Relaxed structures: In2AlAs3

In In2AlAs3, every As atom was replaced by P or Sb. Each began in the structure of In2AlAs3, and the atoms and the lattice relaxed within its symmetry.

In2AlAs3 (Imm2), relaxed in AM05 (SIESTA):
{"group": "Imm2", "cell": {"a": 4.226, "b": 12.668, "c": 5.974}, "sites": [["Al", "2b", 0, 0.5, 0.7499], ["As", "2a", 0, 0, 0.0258], ["As", "4d", 0, 0.3409, 0.9869], ["In", "4d", 0, 0.1642, 0.7503]]}

In2AlP3 (Imm2), relaxed in AM05 (SIESTA):
{"group": "Imm2", "cell": {"a": 4.077, "b": 12.226, "c": 5.765}, "sites": [["Al", "2b", 0, 0.5, 0.7499], ["In", "4d", 0, 0.164, 0.7503], ["P", "2a", 0, 0, 0.0271], ["P", "4d", 0, 0.3413, 0.9862]]}

In2AlSb3 (Imm2), relaxed in LDA (GPAW):
{"group": "Imm2", "cell": {"a": 4.474, "b": 13.392, "c": 6.308}, "sites": [["Al", "2b", 0, 0.5, 0.7492], ["In", "4d", 0, 0.1649, 0.7503], ["Sb", "2a", 0, 0, 0.0193], ["Sb", "4d", 0, 0.3392, 0.9905]]}

In2AlSb3 (Imm2), relaxed in AM05 (SIESTA):
{"group": "Imm2", "cell": {"a": 4.546, "b": 13.62, "c": 6.423}, "sites": [["Al", "2b", 0, 0.5, 0.7494], ["In", "4d", 0, 0.1647, 0.7503], ["Sb", "2a", 0, 0, 0.021], ["Sb", "4d", 0, 0.3397, 0.9895]]}

In2AlP3 (Imm2), held on the lattice of In2AlAs3, relaxed in r2SCAN (VASP):
{"group": "Imm2", "cell": {"a": 4.212, "b": 12.633, "c": 5.96}, "sites": [["Al", "2b", 0, 0.5, 0.7524], ["In", "4d", 0, 0.164, 0.7493], ["P", "2a", 0, 0, 0.0268], ["P", "4d", 0, 0.3414, 0.9861]]}

In2AlP3 (Imm2), held on the lattice of In2AlAs3, relaxed in PBEsol (VASP):
{"group": "Imm2", "cell": {"a": 4.208, "b": 12.609, "c": 5.943}, "sites": [["Al", "2b", 0, 0.5, 0.752], ["In", "4d", 0, 0.1641, 0.7493], ["P", "2a", 0, 0, 0.0256], ["P", "4d", 0, 0.3409, 0.9869]]}

In2AlP3 (Imm2), held on the lattice of In2AlAs3, relaxed in AM05 (SIESTA):
{"group": "Imm2", "cell": {"a": 4.226, "b": 12.668, "c": 5.974}, "sites": [["Al", "2b", 0, 0.5, 0.7518], ["In", "4d", 0, 0.1641, 0.7493], ["P", "2a", 0, 0, 0.0263], ["P", "4d", 0, 0.3412, 0.9866]]}
